Relaxed structures: CaAu

One point defect at a time was put into CaAu: Ca vacancy; Au vacancy. The perfect cell has 24 atoms. Its lattice was held, and the atoms relaxed.

CaAu (Cmcm), relaxed in r2SCAN:
{"group": "Cmcm", "cell": {"a": 4.036, "b": 11.038, "c": 4.534}, "sites": [["Au", "4c", 0, 0.4189, 0.25], ["Ca", "4c", 0, 0.1401, 0.25]]}

CaAu (Cmcm), relaxed in PBEsol:
{"group": "Cmcm", "cell": {"a": 3.981, "b": 10.941, "c": 4.507}, "sites": [["Au", "4c", 0, 0.42, 0.25], ["Ca", "4c", 0, 0.1405, 0.25]]}

A neutral Ca vacancy in CaAu (Cmcm), 24-atom cell, relaxed in r2SCAN:
{"group": "Imm2", "cell": {"a": 9.069, "b": 12.109, "c": 11.038}, "sites": [["Au", "2a", 0, 0, 0.3095], ["Au", "2b", 0, 0.5, 0.7902], ["Au", "4c", 0.2469, 0.5, 0.9591], ["Au", "4d", 0, 0.1756, 0.7952], ["Au", "4d", 0, 0.3356, 0.2914], ["Au", "8e", 0.2492, 0.3266, 0.4523], ["Ca", "2b", 0, 0.5, 0.5118], ["Ca", "4c", 0.2391, 0, 0.7424], ["Ca", "4d", 0, 0.1693, 0.5168], ["Ca", "4d", 0, 0.3368, 0.0158], ["Ca", "8e", 0.2442, 0.1633, 0.2306]]}

A neutral Ca vacancy in CaAu (Cmcm), 24-atom cell, relaxed in PBEsol:
{"group": "Imm2", "cell": {"a": 9.013, "b": 11.944, "c": 10.941}, "sites": [["Au", "2a", 0, 0, 0.3094], ["Au", "2b", 0, 0.5, 0.792], ["Au", "4c", 0.2471, 0.5, 0.9576], ["Au", "4d", 0, 0.1757, 0.7966], ["Au", "4d", 0, 0.3361, 0.293], ["Au", "8e", 0.2498, 0.3269, 0.4512], ["Ca", "2b", 0, 0.5, 0.5125], ["Ca", "4c", 0.2394, 0, 0.7416], ["Ca", "4d", 0, 0.1694, 0.517], ["Ca", "4d", 0, 0.3367, 0.0164], ["Ca", "8e", 0.2442, 0.1635, 0.2303]]}

A neutral Au vacancy in CaAu (Cmcm), 24-atom cell, relaxed in r2SCAN:
{"group": "Imm2", "cell": {"a": 9.069, "b": 12.109, "c": 11.038}, "sites": [["Au", "2b", 0, 0.5, 0.7959], ["Au", "4c", 0.2499, 0, 0.4533], ["Au", "4d", 0, 0.1657, 0.7923], ["Au", "4d", 0, 0.3308, 0.2943], ["Au", "8e", 0.2494, 0.3349, 0.458], ["Ca", "2a", 0, 0, 0.0077], ["Ca", "2b", 0, 0.5, 0.5166], ["Ca", "4c", 0.2477, 0.5, 0.2345], ["Ca", "4d", 0, 0.163, 0.5137], ["Ca", "4d", 0, 0.3302, 0.0147], ["Ca", "8e", 0.2472, 0.3311, 0.7368]]}

A neutral Au vacancy in CaAu (Cmcm), 24-atom cell, relaxed in PBEsol:
{"group": "Imm2", "cell": {"a": 9.013, "b": 11.944, "c": 10.941}, "sites": [["Au", "2b", 0, 0.5, 0.7966], ["Au", "4c", 0.2492, 0, 0.4523], ["Au", "4d", 0, 0.1661, 0.7936], ["Au", "4d", 0, 0.3317, 0.2954], ["Au", "8e", 0.2496, 0.3348, 0.457], ["Ca", "2a", 0, 0, 0.0085], ["Ca", "2b", 0, 0.5, 0.517], ["Ca", "4c", 0.2484, 0.5, 0.2341], ["Ca", "4d", 0, 0.1635, 0.5144], ["Ca", "4d", 0, 0.331, 0.0149], ["Ca", "8e", 0.2476, 0.3311, 0.7364]]}
